Relaxed structures from a DFT study of interstitial N in ZrO2 (P42/nmc)

They can include metastable forms and reference structures, such as a clean host or a free molecule. Learned potentials proposed many of the starting structures, and made any amorphous part.

A periodic cell (NO40Zr20, charge -1), relaxed in r2SCAN:
61
Lattice="3.6008 7.2017 -5.2272 3.6008 7.2017 5.2272 7.2017 -3.6008 -5.2272" pbc="T T T"
O 9.869 2.7 -8.138
O 8.106 4.556 -7.58
Zr 6.309 4.492 -6.556
Zr 9.907 4.484 -6.569
O 6.012 6.23 -5.574
O 6.226 2.738 -5.48
O 9.859 2.706 -5.509
O 10.018 6.222 -5.539
O 13.463 9.901 -5.531
O 8.005 0.972 -4.962
O 8.036 4.542 -4.979
O 11.708 8.079 -4.973
O 4.336 4.457 -4.931
N 7.438 8.086 -4.696
O 8.9 8.105 -4.607
Zr 8.101 -0.863 -3.956
Zr 4.472 6.306 -3.976
Zr 11.675 9.898 -3.97
Zr 4.46 2.708 -3.889
Zr 8.072 2.747 -3.916
Zr 11.654 6.245 -3.941
Zr 8.08 6.28 -3.826
Zr 8.076 9.918 -3.833
O 6.308 -0.844 -2.885
O 2.651 2.63 -2.891
O 6.276 2.68 -2.889
O 9.874 2.706 -2.912
O 6.231 6.253 -2.858
O 9.921 9.966 -2.851
O 9.897 6.255 -2.832
O 6.256 9.929 -2.84
O 8.132 0.928 -2.38
O 8.065 4.507 -2.352
O 4.481 8.091 -2.39
O 11.665 8.104 -2.379
O 8.079 11.697 -2.352
O 4.446 4.454 -2.345
O 8.085 8.105 -2.181
O 4.498 0.9 -2.141
Zr 2.622 0.904 -1.326
Zr 6.39 0.892 -1.323
Zr 2.644 4.525 -1.333
Zr 6.245 4.514 -1.323
Zr 9.875 4.528 -1.298
Zr 6.243 8.075 -1.291
Zr 9.911 8.132 -1.269
Zr 6.296 11.669 -1.284
O 2.463 2.785 -0.326
O 6.445 2.762 -0.325
O 6.3 6.273 -0.26
O 9.89 6.335 -0.259
O 6.237 9.858 -0.265
O 0.815 0.919 0.25
O 4.512 8.036 0.245
O 4.468 4.468 0.254
O 8.162 4.532 0.281
O 8.076 8.1 0.392
Zr 4.479 6.271 1.315
Zr 8.107 6.286 1.332
O 6.285 6.326 2.33
O 4.426 8.071 2.833

A periodic cell (NO40Zr20, charge +1), relaxed in r2SCAN:
61
Lattice="3.6008 7.2017 -5.2272 3.6008 7.2017 5.2272 7.2017 -3.6008 -5.2272" pbc="T T T"
O 9.889 2.666 -8.081
O 8.081 4.436 -7.588
Zr 6.289 4.424 -6.525
Zr 9.872 4.554 -6.495
O 6.287 2.651 -5.459
O 9.952 2.734 -5.462
O 6.305 6.197 -5.494
O 13.737 10.01 -5.475
O 9.949 6.329 -5.43
O 4.475 4.433 -4.963
O 8.129 4.49 -4.967
O 8.1 8.066 -4.975
O 8.119 0.936 -4.916
O 11.838 8.141 -4.92
Zr 4.444 2.612 -3.932
Zr 8.009 2.715 -3.906
Zr 4.492 6.172 -3.907
Zr 8.06 6.305 -3.91
Zr 11.702 6.316 -3.932
Zr 8.1 9.87 -3.869
Zr 11.655 9.898 -3.863
Zr 7.998 -0.794 -3.707
O 2.662 2.587 -2.902
O 9.789 2.598 -2.859
O 6.272 6.312 -2.872
O 6.187 -0.933 -2.783
O 6.241 2.696 -2.831
O 9.897 6.257 -2.826
O 9.882 9.855 -2.827
O 6.305 9.954 -2.848
O 4.506 0.889 -2.414
O 4.463 4.536 -2.392
O 8.024 4.491 -2.379
O 8.09 8.069 -2.352
O 8.112 11.716 -2.352
O 8.032 0.84 -2.27
O 4.447 8.136 -2.309
O 11.685 8.08 -2.313
Zr 2.694 0.725 -1.463
Zr 9.78 4.493 -1.398
Zr 6.209 0.908 -1.272
Zr 6.227 4.465 -1.265
Zr 2.682 4.648 -1.326
Zr 9.876 8.021 -1.262
Zr 6.258 8.08 -1.305
Zr 6.315 11.719 -1.282
N 1.534 2.214 -0.434
O 2.877 2.708 -0.318
O 6.285 6.267 -0.269
O 6.314 9.878 -0.274
O 6.283 2.668 -0.204
O 9.854 6.205 -0.174
O 8.061 4.426 0.223
O 4.479 4.455 0.245
O 8.099 8.043 0.232
O 4.525 8.101 0.29
O 1.45 1.049 0.461
Zr 8.072 6.229 1.259
Zr 4.421 6.29 1.327
O 6.303 6.282 2.329
O 4.404 7.857 2.866

A periodic cell (NO40Zr20, charge +3), relaxed in r2SCAN:
61
Lattice="3.6008 7.2017 -5.2272 3.6008 7.2017 5.2272 7.2017 -3.6008 -5.2272" pbc="T T T"
O 9.941 2.788 -8.168
O 8.114 4.539 -7.663
Zr 9.966 4.498 -6.609
Zr 6.342 4.641 -6.531
O 9.8 2.694 -5.601
O 9.87 6.284 -5.583
O 13.341 9.771 -5.575
O 6.274 2.798 -5.468
O 6.104 6.442 -5.372
O 7.507 -2.778 -5.121
O 8.021 4.596 -5.09
N 7.332 -1.534 -5.039
O 8.146 8.132 -5.043
O 8.006 0.911 -4.921
O 4.475 4.439 -4.866
O 11.675 8.007 -4.873
Zr 8.005 2.809 -4.061
Zr 8.134 6.338 -3.958
Zr 11.78 9.903 -3.993
Zr 4.531 2.547 -3.879
Zr 11.731 6.208 -3.882
Zr 8.21 9.862 -3.911
Zr 4.588 6.151 -3.755
Zr 8.394 -0.586 -3.488
O 9.848 2.728 -3.078
O 6.373 -0.858 -2.959
O 9.886 6.07 -3.017
O 6.297 2.566 -2.849
O 9.947 9.912 -2.814
O 2.742 2.663 -2.725
O 6.351 6.299 -2.744
O 6.577 9.917 -2.593
O 7.939 4.415 -2.525
O 4.525 0.847 -2.394
O 8.194 8.014 -2.41
O 4.633 8.194 -2.448
O 4.5 4.555 -2.292
O 11.722 8.045 -2.321
O 8.135 11.866 -2.277
O 8.238 0.926 -2.183
Zr 9.731 4.16 -1.652
Zr 2.792 0.932 -1.36
Zr 6.35 0.913 -1.268
Zr 6.292 4.508 -1.256
Zr 6.383 8.015 -1.292
Zr 9.944 8.314 -1.341
Zr 2.656 4.43 -1.213
Zr 6.474 11.534 -1.084
O 10.105 6.126 -0.648
O 6.369 2.722 -0.201
O 6.305 6.267 -0.135
O 6.375 9.733 -0.066
O 2.58 2.617 -0.041
O 8.221 4.548 0.131
O 4.462 8.05 0.196
O 8.32 7.971 0.208
O 4.457 4.451 0.299
Zr 4.54 6.29 1.314
Zr 8.066 6.231 1.385
O 6.34 6.325 2.444
O 4.526 8.013 2.883

A periodic cell (NO40Zr20, atomic moments summing to 0.8 μB), relaxed in r2SCAN:
61
Lattice="3.6008 7.2017 -5.2272 3.6008 7.2017 5.2272 7.2017 -3.6008 -5.2272" pbc="T T T"
O 9.874 2.7 -8.144
O 8.108 4.55 -7.594
Zr 9.915 4.487 -6.578
Zr 6.319 4.489 -6.547
O 6.229 2.718 -5.48
O 9.86 2.704 -5.524
O 9.954 6.235 -5.523
O 6.108 6.253 -5.549
O 13.465 9.896 -5.527
O 8.029 0.937 -4.993
O 4.384 4.47 -4.973
O 8.04 4.486 -4.999
O 11.681 8.095 -5.004
N 7.481 8.092 -4.545
O 8.839 8.099 -4.514
Zr 8.108 -0.881 -3.954
Zr 4.485 6.292 -3.971
Zr 11.656 6.277 -3.958
Zr 11.68 9.905 -3.966
Zr 4.463 2.727 -3.892
Zr 8.074 2.687 -3.926
Zr 8.1 6.157 -3.829
Zr 8.11 10.05 -3.846
O 6.308 -0.835 -2.882
O 2.64 2.643 -2.9
O 6.274 2.661 -2.881
O 9.874 2.698 -2.914
O 6.244 6.236 -2.868
O 6.279 9.952 -2.866
O 9.899 6.23 -2.83
O 9.919 9.976 -2.846
O 8.124 0.927 -2.404
O 4.445 4.461 -2.372
O 8.059 4.496 -2.368
O 4.493 8.102 -2.407
O 11.652 8.105 -2.404
O 8.092 11.705 -2.377
O 8.078 8.09 -2.153
O 4.471 0.905 -2.019
Zr 2.634 4.521 -1.354
Zr 2.552 0.907 -1.325
Zr 6.393 0.898 -1.328
Zr 6.232 4.519 -1.324
Zr 9.86 4.522 -1.291
Zr 6.249 8.086 -1.286
Zr 9.9 8.117 -1.267
Zr 6.299 11.681 -1.304
O 2.528 2.764 -0.323
O 6.365 2.76 -0.296
O 6.297 6.285 -0.264
O 9.886 6.319 -0.251
O 6.236 9.883 -0.273
O 0.836 0.907 0.227
O 4.469 4.521 0.221
O 4.494 8.069 0.226
O 8.142 4.522 0.256
O 8.066 8.101 0.443
Zr 4.479 6.319 1.3
Zr 8.099 6.27 1.336
O 6.279 6.328 2.33
O 4.428 8.061 2.817

A periodic cell (NO40Zr20, charge +2, atomic moments summing to 0.8 μB), relaxed in r2SCAN:
61
Lattice="3.6008 7.2017 -5.2272 3.6008 7.2017 5.2272 7.2017 -3.6008 -5.2272" pbc="T T T"
O 9.892 2.669 -8.059
O 8.086 4.439 -7.596
Zr 6.3 4.393 -6.523
Zr 9.872 4.57 -6.481
O 6.248 6.198 -5.499
O 13.752 10.01 -5.452
O 6.298 2.637 -5.445
O 9.916 2.754 -5.439
O 9.929 6.34 -5.397
O 4.467 4.413 -4.975
O 8.098 4.508 -4.976
O 8.055 8.073 -5.017
O 8.124 0.923 -4.902
O 11.825 8.143 -4.917
Zr 4.451 2.593 -3.947
Zr 8.007 2.732 -3.905
Zr 4.495 6.144 -3.894
Zr 8.078 6.317 -3.905
Zr 11.716 6.307 -3.921
Zr 8.119 9.87 -3.855
Zr 11.665 9.894 -3.857
Zr 7.961 -0.733 -3.627
O 2.683 2.572 -2.903
O 6.276 6.328 -2.877
O 6.294 9.964 -2.878
O 9.799 2.618 -2.837
O 6.239 2.698 -2.814
O 9.898 6.254 -2.802
O 9.891 9.852 -2.809
O 6.177 -0.923 -2.734
O 4.529 0.866 -2.445
O 4.466 4.544 -2.404
O 8.025 4.496 -2.389
O 8.097 8.081 -2.374
O 8.121 11.707 -2.362
O 8.032 0.858 -2.251
O 11.692 8.07 -2.31
O 4.443 8.154 -2.348
Zr 2.753 0.624 -1.53
Zr 9.783 4.481 -1.395
Zr 6.233 4.459 -1.278
Zr 2.687 4.688 -1.334
Zr 9.885 8.005 -1.261
Zr 6.258 8.066 -1.32
Zr 6.343 11.722 -1.265
Zr 6.21 0.922 -1.238
N 1.562 2.213 -0.426
O 2.82 2.709 -0.335
O 6.272 6.256 -0.27
O 6.303 9.867 -0.287
O 6.259 2.681 -0.173
O 9.881 6.195 -0.139
O 8.072 4.414 0.201
O 4.422 4.452 0.232
O 8.097 8.024 0.208
O 4.503 8.096 0.275
O 1.47 1.11 0.406
Zr 8.093 6.212 1.232
Zr 4.408 6.28 1.312
O 6.308 6.26 2.31
O 4.437 7.897 2.878

A periodic cell (NO40Zr20, charge -3), relaxed in r2SCAN:
61
Lattice="3.6008 7.2017 -5.2272 3.6008 7.2017 5.2272 7.2017 -3.6008 -5.2272" pbc="T T T"
O 10.013 2.608 -8.038
O 8.26 4.405 -7.645
Zr 6.466 4.52 -6.663
Zr 9.925 4.338 -6.42
O 10.327 6.248 -5.848
O 6.174 6.187 -5.451
O 13.434 10.039 -5.462
O 9.808 2.544 -5.435
O 6.403 2.857 -5.434
O 8.406 7.828 -5.167
O 8.011 0.791 -5.039
O 8.199 4.606 -5.041
O 11.866 8.096 -4.926
O 4.233 4.563 -4.66
Zr 11.639 6.181 -4.088
Zr 4.506 6.615 -4.034
Zr 8.1 9.587 -4.035
Zr 11.704 9.9 -3.955
Zr 8.104 2.697 -3.895
N 6.304 8.1 -3.926
Zr 8.417 -0.905 -3.817
Zr 4.388 2.764 -3.764
Zr 7.79 6.303 -3.817
O 6.366 -0.631 -3.191
O 9.842 6.031 -3.191
O 6.3 2.539 -2.923
O 2.527 2.79 -2.867
O 9.908 2.859 -2.923
O 9.795 9.997 -2.811
O 6.032 5.999 -2.682
O 6.574 10.205 -2.686
O 4.383 0.97 -2.363
O 8.242 0.971 -2.386
O 7.965 4.432 -2.39
O 8.215 7.97 -2.399
O 4.393 8.234 -2.399
O 11.549 8.208 -2.414
O 4.452 4.079 -2.004
O 8.156 12.126 -2.002
Zr 6.306 0.847 -1.501
Zr 9.902 4.551 -1.501
Zr 6.303 8.102 -1.54
Zr 2.541 4.479 -1.432
Zr 9.883 8.264 -1.19
Zr 2.702 0.896 -1.085
Zr 6.251 4.497 -1.122
Zr 6.355 11.706 -1.125
O 9.484 6.352 -0.621
O 6.373 6.42 -0.258
O 6.237 9.782 -0.26
O 6.375 2.56 -0.236
O 2.835 2.809 -0.227
O 0.601 1.169 0.06
O 4.419 7.924 0.237
O 8.189 8.275 0.24
O 7.945 4.504 0.297
O 4.773 4.439 0.567
Zr 8.17 6.414 1.141
Zr 4.617 6.235 1.465
O 6.478 6.219 2.365
O 4.623 8.037 2.86

A periodic cell (NO40Zr20, atomic moments summing to 0.8 μB), relaxed in r2SCAN:
61
Lattice="3.6008 7.2017 -5.2272 3.6008 7.2017 5.2272 7.2017 -3.6008 -5.2272" pbc="T T T"
O 9.89 2.704 -8.077
O 8.075 4.498 -7.539
Zr 6.273 4.484 -6.532
Zr 9.88 4.519 -6.529
O 6.23 2.738 -5.462
O 6.24 6.285 -5.456
O 9.897 6.27 -5.455
O 13.39 9.872 -5.483
O 9.872 2.721 -5.448
O 4.428 4.517 -4.974
O 11.639 8.084 -4.955
O 7.934 0.963 -4.903
O 8.059 4.505 -4.929
O 8.151 8.03 -4.93
Zr 4.497 2.713 -3.957
Zr 7.95 -0.896 -3.899
Zr 8.034 2.719 -3.875
Zr 4.515 6.289 -3.905
Zr 8.115 6.287 -3.875
Zr 11.655 6.287 -3.941
Zr 8.189 9.9 -3.905
Zr 11.698 9.882 -3.921
O 6.269 9.904 -3.209
O 2.675 2.687 -3.073
O 9.845 2.66 -2.855
O 6.307 6.349 -2.86
O 6.229 -0.941 -2.819
O 6.25 2.703 -2.826
O 9.896 6.304 -2.823
O 9.92 9.927 -2.828
O 4.496 0.827 -2.395
O 4.518 4.577 -2.381
O 11.684 8.154 -2.36
O 8.043 0.843 -2.328
O 8.075 4.499 -2.309
O 4.481 8.131 -2.33
O 8.107 8.167 -2.344
O 8.072 11.662 -2.345
Zr 2.7 0.756 -1.396
Zr 2.712 4.649 -1.381
Zr 6.255 0.881 -1.272
Zr 6.277 4.501 -1.261
Zr 9.886 4.495 -1.256
Zr 6.299 8.073 -1.335
Zr 9.909 8.123 -1.275
Zr 6.261 11.726 -1.335
N 2.08 2.694 -0.685
O 3.44 2.699 -0.716
O 6.266 9.902 -0.443
O 6.34 6.321 -0.257
O 6.279 2.693 -0.225
O 9.841 6.311 -0.229
O 0.712 0.849 0.323
O 8.064 4.495 0.3
O 4.56 4.566 0.299
O 4.495 8.086 0.264
O 8.083 8.118 0.253
Zr 4.435 6.321 1.327
Zr 8.059 6.319 1.293
O 6.26 6.294 2.369
O 4.446 8.036 2.871

A periodic cell (NO40Zr20, charge +3), relaxed in HSE06:
61
Lattice="3.6008 7.2017 -5.2272 3.6008 7.2017 5.2272 7.2017 -3.6008 -5.2272" pbc="T T T"
O 9.946 2.803 -8.2
O 8.12 4.549 -7.648
Zr 9.971 4.496 -6.619
Zr 6.347 4.651 -6.533
O 9.777 2.698 -5.631
O 9.879 6.28 -5.596
O 13.327 9.769 -5.608
O 6.277 2.805 -5.486
O 6.088 6.449 -5.378
O 7.488 -2.746 -5.116
N 7.318 -1.536 -5.057
O 8.001 4.609 -5.074
O 8.155 8.124 -5.036
O 8.01 0.918 -4.9
O 11.678 8.004 -4.854
O 4.452 4.433 -4.838
Zr 8.002 2.815 -4.067
Zr 8.145 6.34 -3.953
Zr 11.782 9.9 -4.004
Zr 4.527 2.541 -3.873
Zr 11.727 6.204 -3.885
Zr 8.215 9.855 -3.916
Zr 4.594 6.136 -3.739
Zr 8.391 -0.592 -3.486
O 9.853 2.745 -3.104
O 6.371 -0.857 -2.97
O 9.886 6.067 -3.026
O 6.294 2.563 -2.868
O 9.948 9.912 -2.83
O 2.742 2.662 -2.729
O 6.362 6.293 -2.747
O 6.584 9.931 -2.607
O 7.941 4.396 -2.51
O 4.523 0.849 -2.385
O 8.197 8.019 -2.403
O 4.645 8.192 -2.434
O 4.503 4.568 -2.268
O 11.721 8.051 -2.298
O 8.238 0.894 -2.171
O 8.137 11.884 -2.247
Zr 9.733 4.151 -1.669
Zr 2.79 0.933 -1.366
Zr 6.346 0.903 -1.274
Zr 6.392 8.01 -1.287
Zr 9.945 8.328 -1.346
Zr 2.653 4.424 -1.203
Zr 6.303 4.507 -1.249
Zr 6.472 11.529 -1.081
O 10.114 6.121 -0.64
O 6.363 2.718 -0.216
O 2.578 2.608 -0.054
O 6.302 6.267 -0.142
O 6.381 9.723 -0.075
O 8.209 4.548 0.147
O 4.46 8.044 0.209
O 8.323 7.971 0.213
O 4.446 4.45 0.322
Zr 4.552 6.291 1.322
Zr 8.075 6.234 1.391
O 6.348 6.324 2.438
O 4.532 8.01 2.883

A periodic cell (NO40Zr20, charge +2, net moment 1 μB), relaxed in HSE06:
61
Lattice="3.6008 7.2017 -5.2272 3.6008 7.2017 5.2272 7.2017 -3.6008 -5.2272" pbc="T T T"
O 9.896 2.66 -8.069
O 8.089 4.432 -7.581
Zr 6.301 4.388 -6.526
Zr 9.879 4.574 -6.481
O 6.295 2.638 -5.455
O 9.909 2.757 -5.452
O 6.231 6.194 -5.523
O 13.767 10.013 -5.46
O 9.933 6.34 -5.405
O 4.46 4.404 -4.955
O 8.094 4.514 -4.964
O 8.062 8.067 -4.999
O 8.104 0.93 -4.868
O 11.834 8.148 -4.898
Zr 4.452 2.582 -3.946
Zr 8.005 2.741 -3.901
Zr 4.496 6.132 -3.898
Zr 8.089 6.321 -3.896
Zr 11.723 6.306 -3.929
Zr 8.119 9.872 -3.856
Zr 11.665 9.892 -3.846
Zr 7.967 -0.724 -3.609
O 2.681 2.563 -2.929
O 6.276 6.335 -2.904
O 6.299 9.977 -2.886
O 9.792 2.618 -2.846
O 6.237 2.695 -2.822
O 9.907 6.254 -2.809
O 9.887 9.86 -2.82
O 6.177 -0.925 -2.744
O 4.524 0.863 -2.426
O 8.026 4.495 -2.374
O 4.472 4.552 -2.384
O 8.098 8.08 -2.361
O 11.693 8.083 -2.288
O 4.446 8.163 -2.341
O 8.12 11.708 -2.345
O 8.029 0.839 -2.225
Zr 2.745 0.609 -1.541
Zr 9.788 4.475 -1.396
Zr 6.24 4.453 -1.274
Zr 2.696 4.696 -1.335
Zr 9.886 8.001 -1.255
Zr 6.262 8.062 -1.322
Zr 6.346 11.715 -1.261
Zr 6.204 0.921 -1.233
N 1.57 2.242 -0.437
O 2.807 2.709 -0.368
O 6.277 6.254 -0.292
O 6.301 9.861 -0.303
O 6.249 2.677 -0.184
O 9.862 6.189 -0.153
O 8.068 4.405 0.218
O 8.101 8.021 0.221
O 4.422 4.457 0.251
O 4.5 8.092 0.283
O 1.469 1.155 0.368
Zr 8.1 6.206 1.225
Zr 4.406 6.283 1.317
O 6.313 6.268 2.29
O 4.434 7.881 2.883

A periodic cell (NO40Zr20, charge +1), relaxed in HSE06:
61
Lattice="3.6008 7.2017 -5.2272 3.6008 7.2017 5.2272 7.2017 -3.6008 -5.2272" pbc="T T T"
O 9.89 2.653 -8.088
O 8.08 4.433 -7.574
Zr 6.29 4.426 -6.528
Zr 9.876 4.553 -6.496
O 6.285 2.656 -5.469
O 9.951 2.733 -5.479
O 6.29 6.202 -5.513
O 13.737 10.011 -5.476
O 9.947 6.327 -5.446
O 8.13 4.494 -4.956
O 8.111 8.061 -4.959
O 8.107 0.944 -4.903
O 4.468 4.434 -4.945
O 11.839 8.147 -4.91
Zr 4.444 2.61 -3.93
Zr 8.01 2.719 -3.907
Zr 4.491 6.168 -3.903
Zr 8.064 6.307 -3.911
Zr 11.698 6.317 -3.941
Zr 8.101 9.869 -3.872
Zr 11.658 9.897 -3.858
Zr 8.008 -0.782 -3.71
O 2.654 2.581 -2.916
O 9.788 2.595 -2.866
O 6.27 6.31 -2.892
O 6.305 9.966 -2.864
O 6.196 -0.934 -2.803
O 6.242 2.697 -2.842
O 9.9 6.253 -2.838
O 9.881 9.86 -2.84
O 4.498 0.89 -2.395
O 4.462 4.536 -2.37
O 8.028 4.489 -2.364
O 8.029 0.833 -2.261
O 4.45 8.145 -2.301
O 8.088 8.069 -2.341
O 11.685 8.082 -2.298
O 8.112 11.713 -2.335
Zr 2.687 0.719 -1.47
Zr 9.788 4.49 -1.398
Zr 6.209 0.907 -1.272
Zr 6.233 4.461 -1.264
Zr 2.684 4.643 -1.323
Zr 9.878 8.024 -1.264
Zr 6.257 8.077 -1.305
Zr 6.315 11.717 -1.28
N 1.547 2.201 -0.435
O 2.876 2.69 -0.331
O 6.287 6.268 -0.284
O 6.313 9.875 -0.286
O 6.281 2.665 -0.217
O 9.837 6.205 -0.197
O 8.059 4.425 0.242
O 8.101 8.046 0.249
O 4.486 4.459 0.264
O 4.517 8.101 0.301
O 1.446 1.077 0.474
Zr 8.078 6.233 1.257
Zr 4.426 6.29 1.328
O 6.307 6.289 2.316
O 4.405 7.841 2.871

A periodic cell (NO40Zr20, net moment 1 μB), relaxed in HSE06:
61
Lattice="3.6008 7.2017 -5.2272 3.6008 7.2017 5.2272 7.2017 -3.6008 -5.2272" pbc="T T T"
O 9.876 2.699 -8.159
O 8.111 4.553 -7.579
Zr 6.315 4.492 -6.552
Zr 9.918 4.488 -6.58
O 6.109 6.25 -5.564
O 6.231 2.719 -5.495
O 9.86 2.704 -5.54
O 9.955 6.231 -5.534
O 13.465 9.896 -5.542
O 8.026 0.939 -4.98
O 4.383 4.471 -4.96
O 8.037 4.487 -4.98
O 11.677 8.093 -4.991
N 7.487 8.094 -4.541
O 8.839 8.1 -4.496
Zr 8.106 -0.879 -3.954
Zr 4.485 6.294 -3.976
Zr 11.658 6.28 -3.954
Zr 11.681 9.903 -3.967
Zr 4.46 2.726 -3.894
Zr 8.072 2.683 -3.919
Zr 8.099 6.159 -3.823
Zr 8.114 10.049 -3.839
O 6.306 -0.833 -2.894
O 2.642 2.642 -2.913
O 6.269 2.66 -2.894
O 9.875 2.696 -2.934
O 6.243 6.229 -2.884
O 6.28 9.96 -2.882
O 9.922 9.986 -2.858
O 9.897 6.222 -2.846
O 8.118 0.926 -2.385
O 4.444 4.457 -2.359
O 8.063 4.498 -2.359
O 4.496 8.104 -2.392
O 11.65 8.106 -2.388
O 8.089 11.701 -2.368
O 8.076 8.088 -2.136
O 4.47 0.903 -2.002
Zr 2.631 4.517 -1.354
Zr 2.549 0.904 -1.331
Zr 6.388 0.898 -1.321
Zr 6.238 4.52 -1.329
Zr 9.862 4.518 -1.295
Zr 6.254 8.087 -1.285
Zr 9.897 8.114 -1.269
Zr 6.297 11.683 -1.307
O 2.528 2.763 -0.337
O 6.364 2.766 -0.31
O 6.293 6.284 -0.279
O 9.884 6.317 -0.266
O 6.236 9.884 -0.288
O 0.841 0.91 0.238
O 4.472 4.519 0.237
O 4.497 8.07 0.239
O 8.145 4.519 0.27
O 8.066 8.102 0.461
Zr 4.482 6.322 1.306
Zr 8.099 6.27 1.333
O 6.283 6.329 2.315
O 4.43 8.06 2.832

A periodic cell (NO40Zr20, charge -1), relaxed in HSE06:
61
Lattice="3.6008 7.2017 -5.2272 3.6008 7.2017 5.2272 7.2017 -3.6008 -5.2272" pbc="T T T"
O 9.868 2.699 -8.15
O 8.107 4.559 -7.564
Zr 6.305 4.495 -6.559
Zr 9.909 4.486 -6.569
O 6.003 6.23 -5.585
O 10.03 6.221 -5.555
O 6.224 2.739 -5.498
O 9.856 2.706 -5.526
O 13.464 9.9 -5.545
O 8.033 4.551 -4.963
O 11.713 8.079 -4.961
O 7.998 0.975 -4.948
O 4.331 4.456 -4.918
N 7.445 8.09 -4.693
O 8.898 8.107 -4.609
Zr 8.102 -0.861 -3.959
Zr 4.47 6.304 -3.977
Zr 11.677 9.899 -3.971
Zr 4.459 2.706 -3.888
Zr 8.074 2.748 -3.916
Zr 11.657 6.245 -3.943
Zr 8.079 6.293 -3.821
Zr 8.075 9.908 -3.829
O 6.31 -0.842 -2.899
O 2.651 2.631 -2.904
O 6.277 2.684 -2.904
O 9.874 2.707 -2.93
O 6.229 6.244 -2.871
O 6.255 9.935 -2.856
O 9.922 9.971 -2.864
O 9.9 6.252 -2.847
O 8.129 0.931 -2.363
O 4.483 8.088 -2.372
O 11.664 8.109 -2.366
O 4.445 4.448 -2.331
O 8.068 4.51 -2.339
O 8.077 11.694 -2.34
O 8.084 8.102 -2.172
O 4.498 0.902 -2.129
Zr 2.623 0.904 -1.321
Zr 6.389 0.892 -1.318
Zr 2.643 4.522 -1.334
Zr 6.247 4.509 -1.326
Zr 9.878 4.527 -1.299
Zr 6.241 8.073 -1.286
Zr 9.914 8.13 -1.267
Zr 6.294 11.669 -1.284
O 2.451 2.785 -0.34
O 6.454 2.764 -0.34
O 6.299 6.269 -0.275
O 9.889 6.335 -0.273
O 6.237 9.856 -0.281
O 0.81 0.92 0.268
O 4.469 4.462 0.27
O 8.168 4.532 0.296
O 4.515 8.033 0.262
O 8.073 8.099 0.408
Zr 4.48 6.269 1.318
Zr 8.109 6.286 1.333
O 6.288 6.324 2.317
O 4.429 8.069 2.85

A periodic cell (NO40Zr20, charge -3), relaxed in HSE06:
61
Lattice="3.6008 7.2017 -5.2272 3.6008 7.2017 5.2272 7.2017 -3.6008 -5.2272" pbc="T T T"
O 10.01 2.612 -8.055
O 8.258 4.398 -7.627
Zr 6.463 4.517 -6.665
Zr 9.921 4.34 -6.416
O 10.322 6.25 -5.852
O 9.802 2.546 -5.454
O 6.408 2.854 -5.453
O 6.186 6.193 -5.459
O 13.433 10.03 -5.477
O 8.419 7.843 -5.148
O 8.015 0.793 -5.022
O 8.195 4.605 -5.023
O 11.866 8.097 -4.915
O 4.233 4.552 -4.66
Zr 11.64 6.184 -4.097
Zr 4.52 6.603 -4.032
Zr 8.087 9.598 -4.033
Zr 11.704 9.9 -3.956
Zr 8.104 2.699 -3.895
N 6.304 8.101 -3.926
Zr 8.407 -0.918 -3.819
Zr 4.389 2.765 -3.755
Zr 7.801 6.317 -3.819
O 6.356 -0.63 -3.191
O 9.852 6.031 -3.191
O 6.301 2.54 -2.934
O 2.526 2.797 -2.881
O 9.907 2.861 -2.934
O 9.797 9.993 -2.828
O 6.046 5.988 -2.702
O 6.56 10.216 -2.706
O 8.234 0.973 -2.373
O 7.974 4.431 -2.376
O 8.21 7.983 -2.391
O 4.397 8.22 -2.391
O 11.551 8.212 -2.396
O 4.379 0.977 -2.34
O 4.454 4.085 -2.001
O 8.154 12.119 -1.999
Zr 6.304 0.852 -1.499
Zr 9.904 4.547 -1.498
Zr 6.302 8.101 -1.549
Zr 2.544 4.482 -1.436
Zr 9.886 8.261 -1.186
Zr 2.703 0.897 -1.075
Zr 6.257 4.499 -1.126
Zr 6.35 11.703 -1.127
O 9.49 6.35 -0.624
O 6.381 6.424 -0.282
O 6.229 9.778 -0.283
O 6.376 2.569 -0.25
O 2.822 2.804 -0.235
O 0.589 1.155 0.079
O 7.944 4.503 0.308
O 4.411 7.924 0.253
O 8.198 8.276 0.256
O 4.774 4.448 0.567
Zr 8.169 6.413 1.132
Zr 4.616 6.235 1.472
O 6.478 6.21 2.349
O 4.627 8.027 2.884

A periodic cell (NO40Zr20, charge +3), relaxed in DD-RSH-CAM:
61
Lattice="3.6008 7.2017 -5.2272 3.6008 7.2017 5.2272 7.2017 -3.6008 -5.2272" pbc="T T T"
O 9.949 2.818 -8.22
O 8.119 4.557 -7.635
Zr 9.97 4.499 -6.621
Zr 6.354 4.659 -6.531
O 9.767 2.704 -5.649
O 9.877 6.279 -5.604
O 13.318 9.769 -5.626
O 6.281 2.807 -5.501
O 6.077 6.448 -5.386
O 7.481 -2.738 -5.113
N 7.317 -1.539 -5.065
O 7.985 4.617 -5.053
O 8.155 8.123 -5.023
O 8.019 0.919 -4.889
O 4.436 4.429 -4.82
O 11.682 8.002 -4.838
Zr 7.995 2.82 -4.074
Zr 11.785 9.897 -4.009
Zr 4.526 2.529 -3.878
Zr 11.726 6.201 -3.884
Zr 8.147 6.345 -3.95
Zr 8.217 9.855 -3.917
Zr 4.598 6.126 -3.732
Zr 8.388 -0.585 -3.491
O 9.848 2.755 -3.118
O 6.375 -0.864 -2.981
O 9.885 6.059 -3.032
O 6.293 2.558 -2.883
O 6.367 6.294 -2.756
O 9.951 9.901 -2.847
O 2.745 2.654 -2.741
O 6.579 9.937 -2.627
O 7.948 4.387 -2.493
O 4.522 0.85 -2.374
O 8.201 8.023 -2.39
O 4.644 8.199 -2.425
O 11.725 8.045 -2.279
O 8.236 0.875 -2.157
O 4.504 4.582 -2.249
O 8.141 11.889 -2.229
Zr 9.743 4.147 -1.67
Zr 2.788 0.931 -1.365
Zr 6.344 0.898 -1.275
Zr 6.394 8.01 -1.296
Zr 9.95 8.331 -1.345
Zr 2.652 4.429 -1.199
Zr 6.307 4.512 -1.245
Zr 6.476 11.526 -1.088
O 10.122 6.119 -0.641
O 6.36 2.714 -0.231
O 2.577 2.609 -0.069
O 6.301 6.274 -0.149
O 6.38 9.719 -0.09
O 8.196 4.547 0.16
O 4.46 8.044 0.219
O 8.327 7.968 0.224
O 4.449 4.454 0.338
Zr 4.554 6.292 1.326
Zr 8.082 6.23 1.395
O 6.352 6.323 2.428
O 4.535 8.007 2.887
